Relaxed structures: Pb5Sn2Se7

One point defect at a time was put into Pb5Sn2Se7: Se vacancy (site 3 of 4); Se vacancy (site 4 of 4); Sn-on-Se antisite (site 4 of 4). The perfect cell has 28 atoms. Its lattice was held, and the atoms relaxed.

Pb5Sn2Se7 (Immm), relaxed in r2SCAN:
{"group": "Immm", "cell": {"a": 4.337, "b": 6.137, "c": 30.373}, "sites": [["Pb", "2a", 0, 0, 0], ["Pb", "4i", 0, 0, 0.1425], ["Pb", "4i", 0, 0, 0.2869], ["Se", "2d", 0, 0.5, 0], ["Se", "4j", 0, 0.5, 0.1395], ["Se", "4j", 0, 0.5, 0.2847], ["Se", "4j", 0, 0.5, 0.4285], ["Sn", "4i", 0, 0, 0.4297]]}

Pb5Sn2Se7 (Immm), relaxed in PBEsol:
{"group": "Immm", "cell": {"a": 4.282, "b": 6.059, "c": 29.996}, "sites": [["Pb", "2a", 0, 0, 0], ["Pb", "4i", 0, 0, 0.1429], ["Pb", "4i", 0, 0, 0.2873], ["Se", "2d", 0, 0.5, 0], ["Se", "4j", 0, 0.5, 0.1392], ["Se", "4j", 0, 0.5, 0.2845], ["Se", "4j", 0, 0.5, 0.4284], ["Sn", "4i", 0, 0, 0.4298]]}

A neutral Se vacancy (site 3 of 4) in Pb5Sn2Se7 (Immm), 28-atom cell, relaxed in r2SCAN:
27
Lattice="4.3369 6.1366 0 4.3369 -6.1366 0 -2.1685 -3.0683 -15.1863" pbc="T T T"
Se 2.168 -6.137 -15.109
Se 4.337 -3.068 -13.063
Sn 4.242 -6.103 -13.022
Se 0 -3.068 -13.011
Sn 4.432 -0.034 -13.022
Se 2.168 -6.137 -11.004
Se 2.168 0 -10.888
Pb 2.113 -3.026 -10.815
Pb 2.224 3.026 -10.815
Se 0 -3.068 -8.67
Pb 0.034 -0.057 -8.677
Pb 4.303 0.057 -8.677
Se 4.337 -3.068 -8.611
Se 2.168 0 -6.543
Se 6.505 0 -6.516
Pb 2.412 -3.084 -6.362
Pb 6.262 -3.052 -6.362
Pb 4.327 -6.044 -4.358
Pb 4.347 -0.092 -4.358
Se 4.337 3.068 -4.231
Sn 2.054 -3.052 -2.205
Se 2.168 0 -2.213
Se 6.505 0 -2.206
Sn 2.283 3.052 -2.205
Se 4.337 3.068 -0.237
Pb 4.327 -6.101 -0.005
Pb 4.347 -0.036 -0.005

A neutral Se vacancy (site 3 of 4) in Pb5Sn2Se7 (Immm), 28-atom cell, relaxed in PBEsol:
27
Lattice="4.282 6.0592 0 4.282 -6.0592 0 -2.141 -3.0296 -14.9979" pbc="T T T"
Pb 2.136 -9.076 -14.991
Pb 2.146 -3.042 -14.991
Sn 4.272 -6.049 -12.884
Se 0 -3.03 -12.85
Sn 4.292 -0.01 -12.884
Se 4.282 -3.03 -12.843
Se 2.141 -6.059 -10.855
Se 2.141 0 -10.857
Pb 2.117 -3.027 -10.673
Pb 2.165 3.027 -10.673
Pb 0.004 -0.009 -8.588
Pb 4.278 0.009 -8.588
Se 4.282 -3.03 -8.532
Se 0 -3.03 -8.425
Se 2.141 0 -6.462
Se 6.423 0 -6.469
Pb 2.236 -3.029 -6.293
Pb 6.328 -3.031 -6.293
Pb 4.28 -5.997 -4.28
Pb 4.284 -0.063 -4.28
Se 4.282 3.03 -4.219
Sn 2.152 -3.024 -2.154
Sn 6.412 -3.035 -2.154
Se 2.141 0 -2.167
Se 6.423 0 -2.164
Se 4.282 3.03 -0.172
Se 4.282 -3.03 -0.05

A neutral Se vacancy (site 4 of 4) in Pb5Sn2Se7 (Immm), 28-atom cell, relaxed in r2SCAN:
27
Lattice="4.3369 6.1366 0 4.3369 -6.1366 0 -2.1685 -3.0683 -15.1863" pbc="T T T"
Se 2.168 -6.137 -15.092
Se 2.168 0 -15.078
Sn 4.339 -6.125 -13.088
Sn 4.335 -0.012 -13.088
Se 0 -3.068 -12.999
Se 4.337 -3.068 -12.984
Pb 2.175 -3.072 -10.905
Pb 6.499 -3.064 -10.905
Se 2.168 -6.137 -10.835
Se 2.168 0 -10.746
Pb 4.303 -6.137 -8.683
Pb 4.371 0.001 -8.683
Se 0 -3.068 -8.575
Se 4.337 -3.068 -8.587
Pb 2.164 -3.108 -6.514
Pb 6.51 -3.028 -6.514
Se 2.168 0 -6.457
Pb 4.198 -6.14 -4.48
Pb 4.475 0.004 -4.48
Se 4.337 -3.068 -4.173
Se 4.337 3.068 -4.187
Sn 2.175 -3.043 -2.212
Se 2.168 0 -2.235
Se 6.505 0 -2.174
Sn 2.162 3.043 -2.212
Pb 0.03 -0.001 -0.088
Pb 4.307 0.001 -0.088

A neutral Se vacancy (site 4 of 4) in Pb5Sn2Se7 (Immm), 28-atom cell, relaxed in PBEsol:
27
Lattice="4.282 6.0592 0 4.282 -6.0592 0 -2.141 -3.0296 -14.9979" pbc="T T T"
Se 2.141 -6.059 -14.991
Se 2.141 0 -14.979
Se 0 -3.03 -12.852
Se 4.282 -3.03 -12.851
Sn 0.015 0.007 -12.87
Sn 4.267 -0.007 -12.87
Se 2.141 -6.059 -10.787
Pb 2.146 -3.026 -10.717
Pb 6.418 -3.033 -10.717
Se 2.141 0 -10.702
Pb 4.212 -6.06 -8.529
Se 0 -3.03 -8.517
Se 4.282 -3.03 -8.521
Pb 4.352 0.001 -8.529
Pb 2.137 -3.1 -6.388
Pb 6.427 -2.959 -6.388
Se 2.141 0 -6.446
Pb 4.2 -6.062 -4.374
Pb 4.364 0.003 -4.374
Se 4.282 -3.03 -4.188
Se 4.282 3.03 -4.194
Se 2.141 0 -2.245
Se 6.423 0 -2.162
Sn 2.148 -3.024 -2.122
Sn 6.416 -3.035 -2.122
Pb 0.021 0.004 -0.037
Pb 4.261 -0.004 -0.037

A neutral Sn-on-Se antisite (site 4 of 4) in Pb5Sn2Se7 (Immm), 28-atom cell, spin-polarized, relaxed in r2SCAN:
28
Lattice="4.3369 6.1366 0 4.3369 -6.1366 0 -2.1685 -3.0683 -15.1863" pbc="T T T"
Se 2.168 -6.137 -15.17
Se 2.168 0 -15.096
Sn 0.036 -0.007 -13.072
Sn 4.301 0.007 -13.072
Se 0 -3.068 -13.004
Se 4.337 -3.068 -12.983
Se 2.168 -6.137 -10.952
Se 2.168 0 -11.02
Pb 2.18 -3.082 -10.875
Pb 6.494 -3.055 -10.875
Pb 4.308 -6.135 -8.754
Pb 4.366 -0.001 -8.754
Se 4.337 -3.068 -8.659
Se 0 -3.068 -8.638
Pb 2.149 -3.037 -6.521
Se 2.168 0 -6.513
Sn 6.505 0 -6.525
Pb 2.188 3.037 -6.521
Pb 0.003 -0.02 -4.34
Pb 4.334 0.02 -4.34
Se 4.337 3.068 -4.18
Se 4.337 -3.068 -4.129
Sn 2.197 -3.08 -2.166
Sn 6.477 -3.056 -2.166
Se 6.505 0 -2.153
Se 2.168 0 -2.099
Pb 4.341 -6.13 -0.016
Pb 4.333 -0.007 -0.016

A neutral Sn-on-Se antisite (site 4 of 4) in Pb5Sn2Se7 (Immm), 28-atom cell, spin-polarized, relaxed in PBEsol:
28
Lattice="4.282 6.0592 0 4.282 -6.0592 0 -2.141 -3.0296 -14.9979" pbc="T T T"
Se 2.141 0 -14.974
Se 0 -3.03 -12.852
Sn 0.005 -0.002 -12.903
Sn 4.277 0.002 -12.903
Se 4.282 -3.03 -12.834
Se 2.141 0 -10.892
Se 2.141 -6.059 -10.85
Pb 2.138 -3.044 -10.7
Pb 6.426 -3.015 -10.7
Se 4.282 -3.03 -8.551
Pb 0.02 0.003 -8.637
Pb 4.262 -0.003 -8.637
Se 0 -3.03 -8.537
Sn 6.423 0 -6.475
Pb 2.146 -3.006 -6.384
Se 2.141 0 -6.449
Pb 2.136 3.006 -6.384
Pb 0.011 0 -4.295
Pb 4.271 0 -4.295
Se 4.282 -3.03 -4.118
Se 4.282 3.03 -4.138
Sn 2.138 -3.041 -2.113
Sn 6.426 -3.018 -2.113
Se 2.141 0 -2.098
Se 6.423 0 -2.146
Se 4.282 -3.03 0
Pb 4.286 -0.002 0.001
Pb 8.56 0.002 0.001
